Relaxed structures: Hf2Ta5C7

The amount of B in Hf2Ta5C7 was varied, by putting it in place of one C atom (site 4 of 4) in cells of 42 and 14 atoms. In each cell the atoms and the lattice relaxed.

Hf2Ta5C7 (R-3m), relaxed in PBEsol:
{"group": "R-3m", "cell": {"a": 3.168, "c": 54.434}, "sites": [["C", "3a", 0, 0, 0], ["C", "6c", 0, 0, 0.1433], ["C", "6c", 0, 0, 0.2867], ["C", "6c", 0, 0, 0.43], ["Hf", "6c", 0, 0, 0.0717], ["Ta", "3b", 0, 0, 0.5], ["Ta", "6c", 0, 0, 0.2135], ["Ta", "6c", 0, 0, 0.3566]]}

Hf2Ta5C7 (R-3m), relaxed in HSE06:
{"group": "R-3m", "cell": {"a": 3.18, "c": 54.56}, "sites": [["C", "3a", 0, 0, 0], ["C", "6c", 0, 0, 0.1434], ["C", "6c", 0, 0, 0.2868], ["C", "6c", 0, 0, 0.4301], ["Hf", "6c", 0, 0, 0.0717], ["Ta", "3b", 0, 0, 0.5], ["Ta", "6c", 0, 0, 0.2134], ["Ta", "6c", 0, 0, 0.3565]]}

Hf2Ta5C7 (R-3m), relaxed in HISS:
{"group": "R-3m", "cell": {"a": 3.171, "c": 54.409}, "sites": [["C", "3a", 0, 0, 0], ["C", "6c", 0, 0, 0.1434], ["C", "6c", 0, 0, 0.2868], ["C", "6c", 0, 0, 0.4301], ["Hf", "6c", 0, 0, 0.0717], ["Ta", "3b", 0, 0, 0.5], ["Ta", "6c", 0, 0, 0.2134], ["Ta", "6c", 0, 0, 0.3565]]}

B substituting for C (site 4 of 4) in Hf2Ta5C7 (R-3m), 4.76% B, relaxed in r2SCAN:
42
Lattice="0.0012 5.5282 -0.0003 4.7893 2.7651 -0.0006 -1.5948 -0.9208 -18.2429" pbc="T T T"
C -1.595 -0.921 -18.24
C 0.002 1.844 -18.241
C 1.599 4.608 -18.24
Ta 1.597 0.924 -16.975
Ta 0.002 3.686 -16.975
Ta 3.196 3.686 -16.976
C 0.001 0.001 -15.696
C 1.598 2.765 -15.696
C 3.195 5.53 -15.699
Hf 0.002 1.843 -14.326
Hf 3.194 1.845 -14.327
Hf 1.597 4.607 -14.328
C 0 3.685 -12.962
C 3.194 3.69 -12.962
C 1.601 6.449 -12.962
Ta 1.598 2.766 -11.687
Ta 0.003 5.528 -11.687
Ta 3.196 5.53 -11.706
C -0.002 1.845 -10.412
C 1.601 4.609 -10.413
C 3.195 7.369 -10.413
Ta 1.597 0.923 -9.129
Ta 0.001 3.686 -9.128
Ta 3.194 3.686 -9.129
C 0.001 0.001 -7.846
C 1.598 2.765 -7.846
B 3.194 5.529 -7.841
Ta 0.004 1.841 -6.554
Ta 3.193 1.847 -6.554
Ta 1.595 4.606 -6.555
C -0.002 3.684 -5.273
C 3.194 3.689 -5.274
C 1.6 6.449 -5.274
Hf 0.001 0 -3.916
Hf 1.598 2.765 -3.917
Hf 3.194 5.529 -3.909
C 0 1.843 -2.542
C 1.598 4.608 -2.543
C 3.194 7.371 -2.543
Ta 1.595 0.923 -1.263
Ta 0.003 3.687 -1.261
Ta 3.193 3.684 -1.263

B substituting for C (site 4 of 4) in Hf2Ta5C7 (R-3m), 4.76% B, relaxed in PBEsol:
42
Lattice="0.0014 5.4962 -0.0004 4.762 2.7493 -0.0008 -1.585 -0.9151 -18.1506" pbc="T T T"
C -1.585 -0.915 -18.148
C 0.003 1.834 -18.148
C 1.59 4.582 -18.149
Ta 1.589 0.918 -16.885
Ta 0.004 3.666 -16.885
Ta 3.178 3.666 -16.886
C 0.002 0.001 -15.616
C 1.59 2.75 -15.616
C 3.178 5.498 -15.618
Hf 0.003 1.833 -14.254
Hf 3.176 1.834 -14.255
Hf 1.589 4.581 -14.255
C 0.002 3.665 -12.897
C 3.177 3.668 -12.897
C 1.592 6.413 -12.897
Ta 0.002 0.001 -11.632
Ta 1.589 2.75 -11.633
Ta 3.178 5.498 -11.641
C -0.002 1.835 -10.36
C 1.594 4.584 -10.36
C 3.177 7.325 -10.361
Ta 1.577 0.924 -9.088
Ta 0.012 3.671 -9.087
Ta 3.176 3.652 -9.088
C 0.001 0.001 -7.804
C 1.589 2.749 -7.805
B 3.177 5.498 -7.803
Ta 0.013 1.825 -6.516
Ta 3.175 1.848 -6.516
Ta 1.577 4.574 -6.517
C -0.002 3.662 -5.247
C 3.176 3.669 -5.248
C 1.592 6.411 -5.248
Hf 0.001 0 -3.893
Hf 1.589 2.749 -3.893
Hf 3.176 5.497 -3.893
C 0 1.833 -2.53
C 1.589 4.581 -2.53
C 3.177 7.328 -2.531
Ta 1.587 0.917 -1.26
Ta 0.002 3.665 -1.259
Ta 3.175 3.665 -1.26

B substituting for C (site 4 of 4) in Hf2Ta5C7 (R-3m), 4.76% B, relaxed in HSE06:
42
Lattice="0.0009 5.5164 -0.0002 4.7787 2.759 -0.0004 -1.5917 -0.919 -18.2041" pbc="T T T"
C -1.591 -0.919 -18.202
C 0.001 1.84 -18.202
C 1.595 4.598 -18.201
Ta 1.593 0.923 -16.942
Ta 0.001 3.678 -16.942
Ta 3.189 3.677 -16.942
C 0.001 0 -15.665
C 1.594 2.759 -15.665
C 3.188 5.518 -15.669
Hf 0.002 1.839 -14.295
Hf 3.187 1.841 -14.295
Hf 1.593 4.597 -14.297
C -0.001 3.677 -12.93
C 3.187 3.682 -12.93
C 1.598 6.435 -12.93
Ta 1.594 2.76 -11.658
Ta 0.003 5.516 -11.658
Ta 3.188 5.518 -11.678
C -0.002 1.841 -10.388
C 1.597 4.599 -10.389
C 3.187 7.352 -10.389
Ta 1.592 0.921 -9.112
Ta 0.002 3.679 -9.11
Ta 3.187 3.676 -9.112
C 0.001 0.001 -7.831
C 1.594 2.759 -7.831
B 3.187 5.517 -7.826
Ta 0.005 1.836 -6.542
Ta 3.186 1.844 -6.542
Ta 1.59 4.595 -6.543
C -0.002 3.676 -5.266
C 3.186 3.681 -5.267
C 1.596 6.435 -5.267
Hf 0.001 0 -3.909
Hf 1.594 2.759 -3.909
Hf 3.187 5.517 -3.899
C 0 1.839 -2.534
C 1.595 4.598 -2.534
C 3.187 7.355 -2.534
Ta 1.59 0.921 -1.257
Ta 0.003 3.679 -1.255
Ta 3.186 3.675 -1.257

B substituting for C (site 4 of 4) in Hf2Ta5C7 (R-3m), 14.3% B, relaxed in r2SCAN:
14
Lattice="1.6 2.7713 0 -1.6 2.7713 0 0 -1.8475 18.2985" pbc="T T T"
C 0 0 0.009
Ta 0 1.848 1.272
C 0 3.695 2.55
Hf 0 0 3.912
C 0 1.848 5.282
Ta 0 3.695 6.547
C 0 0 7.823
Ta 0 1.848 9.113
B 0 3.695 10.431
Ta 0 0 11.749
C 0 1.848 13.041
Hf 0 3.695 14.397
C 0 0 15.765
Ta 0 1.848 17.049

B substituting for C (site 4 of 4) in Hf2Ta5C7 (R-3m), 14.3% B, relaxed in PBEsol:
14
Lattice="1.5906 2.7551 0 -1.5906 2.7551 0 0 -1.8367 18.2092" pbc="T T T"
C 0 0 0.009
Ta 0 1.837 1.269
C 0 3.673 2.538
Hf 0 0 3.894
C 0 1.837 5.254
Ta 0 3.673 6.512
C 0 0 7.787
Ta 0 1.837 9.058
B 0 3.673 10.38
Ta 0 0 11.702
C 0 1.837 12.975
Hf 0 3.673 14.331
C 0 0 15.688
Ta 0 1.837 16.962

B substituting for C (site 4 of 4) in Hf2Ta5C7 (R-3m), 14.3% B, relaxed in HSE06:
14
Lattice="1.5975 2.767 0 -1.5975 2.767 0 0 -1.8446 18.2455" pbc="T T T"
C 0 0 0.01
Ta 0 1.845 1.26
C 0 3.689 2.542
Hf 0 0 3.896
C 0 1.845 5.269
Ta 0 3.689 6.534
C 0 0 7.8
Ta 0 1.845 9.077
B 0 3.689 10.4
Ta 0 0 11.712
C 0 1.845 12.999
Hf 0 3.689 14.364
C 0 0 15.721
Ta 0 1.845 17.01

B substituting for C (site 4 of 4) in Hf2Ta5C7 (R-3m), 14.3% B, relaxed in HISS:
14
Lattice="1.5932 2.7596 0 -1.5932 2.7596 0 0 -1.8397 18.1905" pbc="T T T"
C 0 0 0.01
Ta 0 1.84 1.257
C 0 3.679 2.534
Hf 0 0 3.882
C 0 1.84 5.255
Ta 0 3.679 6.515
C 0 0 7.774
Ta 0 1.84 9.054
B 0 3.679 10.368
Ta 0 0 11.674
C 0 1.84 12.961
Hf 0 3.679 14.32
C 0 0 15.675
Ta 0 1.84 16.959
